Relaxed structures: YGaF6

Biaxial strain was applied to YGaF6 in the (001) plane. Positive strain is tensile. The atoms and the rest of the lattice relaxed, so that the only stress is the imposed one.

YGaF6 (Fm-3m), -2% biaxial strain in the (001) plane, relaxed in r2SCAN:
{"group": "I4/mmm", "cell": {"a": 5.621, "c": 8.144}, "sites": [["F", "4e", 0, 0, 0.2671], ["F", "8h", 0.2328, 0.2328, 0.5], ["Ga", "2b", 0, 0, 0.5], ["Y", "2a", 0, 0, 0]]}

YGaF6 (Fm-3m), -2% biaxial strain in the (001) plane, relaxed in PBEsol:
{"group": "I4/mmm", "cell": {"a": 5.617, "c": 8.139}, "sites": [["F", "4e", 0, 0, 0.2659], ["F", "8h", 0.2338, 0.2338, 0.5], ["Ga", "2b", 0, 0, 0.5], ["Y", "2a", 0, 0, 0]]}

YGaF6 (Fm-3m), -1% biaxial strain in the (001) plane, relaxed in r2SCAN:
{"group": "I4/mmm", "cell": {"a": 5.678, "c": 8.127}, "sites": [["F", "4e", 0, 0, 0.2673], ["F", "8h", 0.2327, 0.2327, 0.5], ["Ga", "2b", 0, 0, 0.5], ["Y", "2a", 0, 0, 0]]}

YGaF6 (Fm-3m), -1% biaxial strain in the (001) plane, relaxed in PBEsol:
{"group": "I4/mmm", "cell": {"a": 5.675, "c": 8.122}, "sites": [["F", "4e", 0, 0, 0.2661], ["F", "8h", 0.2337, 0.2337, 0.5], ["Ga", "2b", 0, 0, 0.5], ["Y", "2a", 0, 0, 0]]}

YGaF6 (Fm-3m), +1% biaxial strain in the (001) plane, relaxed in r2SCAN:
{"group": "I4/mmm", "cell": {"a": 5.793, "c": 8.096}, "sites": [["F", "4e", 0, 0, 0.2677], ["F", "8h", 0.2324, 0.2324, 0.5], ["Ga", "2b", 0, 0, 0.5], ["Y", "2a", 0, 0, 0]]}

YGaF6 (Fm-3m), +1% biaxial strain in the (001) plane, relaxed in PBEsol:
{"group": "I4/mmm", "cell": {"a": 5.789, "c": 8.091}, "sites": [["F", "4e", 0, 0, 0.2665], ["F", "8h", 0.2336, 0.2336, 0.5], ["Ga", "2b", 0, 0, 0.5], ["Y", "2a", 0, 0, 0]]}

YGaF6 (Fm-3m), +2% biaxial strain in the (001) plane, relaxed in r2SCAN:
{"group": "I4/mmm", "cell": {"a": 5.85, "c": 8.081}, "sites": [["F", "4e", 0, 0, 0.2678], ["F", "8h", 0.2322, 0.2322, 0.5], ["Ga", "2b", 0, 0, 0.5], ["Y", "2a", 0, 0, 0]]}

YGaF6 (Fm-3m), +2% biaxial strain in the (001) plane, relaxed in PBEsol:
{"group": "I4/mmm", "cell": {"a": 5.846, "c": 8.076}, "sites": [["F", "4e", 0, 0, 0.2667], ["F", "8h", 0.2334, 0.2334, 0.5], ["Ga", "2b", 0, 0, 0.5], ["Y", "2a", 0, 0, 0]]}

YGaF6 (Fm-3m), +2% biaxial strain in the (001) plane, other dimensions held, relaxed in r2SCAN:
{"group": "I4/mmm", "cell": {"a": 5.85, "c": 8.111}, "sites": [["F", "4e", 0, 0, 0.2679], ["F", "8h", 0.2321, 0.2321, 0.5], ["Ga", "2b", 0, 0, 0.5], ["Y", "2a", 0, 0, 0]]}

YGaF6 (Fm-3m), +2% biaxial strain in the (001) plane, other dimensions held, relaxed in PBEsol:
{"group": "I4/mmm", "cell": {"a": 5.846, "c": 8.106}, "sites": [["F", "4e", 0, 0, 0.2667], ["F", "8h", 0.2334, 0.2334, 0.5], ["Ga", "2b", 0, 0, 0.5], ["Y", "2a", 0, 0, 0]]}
